Relaxed structures: CoFe

Films of CoFe with (010) faces were cut to different thicknesses. Each has the bulk's composition, and bare surfaces. Indices refer to the conventional cell of the ordered crystal (Cmmm). On the cubic axes of the simpler crystal in which Fe and Co aren't told apart, (010) is of the type {110}. The in-plane lattice was held at the bulk's, and all atoms relaxed.

The (010) surface of CoFe (Cmmm), 16.1 Å film, spin-polarized, relaxed in PBE (Quantum ESPRESSO):
16
Lattice="4.0016 0 0 0 2.8322 0 0 0 27.1177" pbc="T T F"
Fe 0 1.416 6.43
Co 2.001 0 6.59
Fe 0 0 8.484
Co 2.001 1.416 8.506
Co 2.001 0 10.531
Fe 0 1.416 10.517
Fe 0 0 12.548
Co 2.001 1.416 12.549
Co 2.001 0 14.569
Fe 0 1.416 14.569
Fe 0 0 16.601
Co 2.001 1.416 16.586
Co 2.001 0 18.611
Fe 0 1.416 18.634
Co 2.001 1.416 20.528
Fe 0 0 20.687
